Mo4Mn9As (P63/mmc)

The starting structure is that of Hf9Mo4P (P63/mmc), with Hf replaced by Mn, and P replaced by As.

Method
VASP relaxed the atoms and the lattice in PBE, with PBE PAW potentials (Mn_pv, As, Mo_pv), a 520 eV cutoff, Gaussian smearing of 0.1 eV and 4×4×3 k-points along the computed cell's own vectors. The spins are collinear and spin–orbit coupling is left out, so no moment has an orbital part. An atom's moment is the part within a sphere round it, so the atoms' moments needn't add up to the cell's. In a test, such moments on V to Ni lay typically 0.2 to 0.4 μB from measured ordered moments.

Computing times, on virtual CPUs of a shared server
Method | k-points | Work | Runs | Total CPU time
PBE (VASP) | 4×4×3 | 1 cell of 28 atoms, relaxed | 4 | 2.6 h
A total includes any relaxation, mostly from another method's geometry, and further runs for band edges, spin states, other properties or references, whose cells and meshes can differ.

The PBE formation energy is against the pure elements, each relaxed by the same method, and has no fitted corrections. In a test on known compounds, such values lay typically 0.05 eV per atom from measured enthalpies, and over 0.18 in one case of ten.

Structure
The crystal is hexagonal (P63/mmc). Its 28-atom cell in fractional coordinates:
a, b, c = 7.565, 7.565, 8.27 Å; α, β, γ = 90°, 90°, 120°
Mn 0.7927 0.5853 0.9652
Mn 0.4147 0.2073 0.9652
Mn 0.7927 0.2073 0.9652
Mn 0.2073 0.4147 0.0348
Mn 0.5853 0.7927 0.0348
Mn 0.2073 0.7927 0.0348
Mn 0.2073 0.4147 0.4652
Mn 0.5853 0.7927 0.4652
Mn 0.2073 0.7927 0.4652
Mn 0.7927 0.5853 0.5348
Mn 0.4147 0.2073 0.5348
Mn 0.7927 0.2073 0.5348
Mn 0.467 0.934 0.75
Mn 0.066 0.533 0.75
Mn 0.467 0.533 0.75
Mn 0.533 0.066 0.25
Mn 0.934 0.467 0.25
Mn 0.533 0.467 0.25
As 0.6667 0.3333 0.75
As 0.3333 0.6667 0.25
Mo 0.1209 0.2418 0.75
Mo 0.7582 0.8791 0.75
Mo 0.1209 0.8791 0.75
Mo 0.8791 0.7582 0.25
Mo 0.2418 0.1209 0.25
Mo 0.8791 0.1209 0.25
Mo 0 0 0
Mo 0 0 0.5

Spin moments in μB, in the same order of atoms:
PBE: 2.85 2.85 2.85 2.85 2.85 2.85 2.85 2.85 2.85 2.85 2.85 2.85 2.59 2.59 2.59 2.59 2.59 2.59 −0.16 −0.16 −0.62 −0.62 −0.62 −0.62 −0.62 −0.62 −0.08 −0.08

Results
Property | Method and value
Net spin moment of the 28-atom cell | PBE gives 46.38 μB
Formation energy | PBE gives 0.351 eV/atom
Volume | PBE gives 14.64 Å³ per atom

In PBE the state given has antiparallel spins that don't cancel, and no gap or one of under 0.1 eV. Its spins started with sizes of 4 μB on Mn. The crystal was relaxed from a start with parallel spins. No other order was tried, so the true one is left open. The relaxation kept the symmetry of the atoms and their starting spins. Any distortions of under 0.02 Å were then averaged out.

As the formation energy is positive, the crystal is unstable against its elements in this method.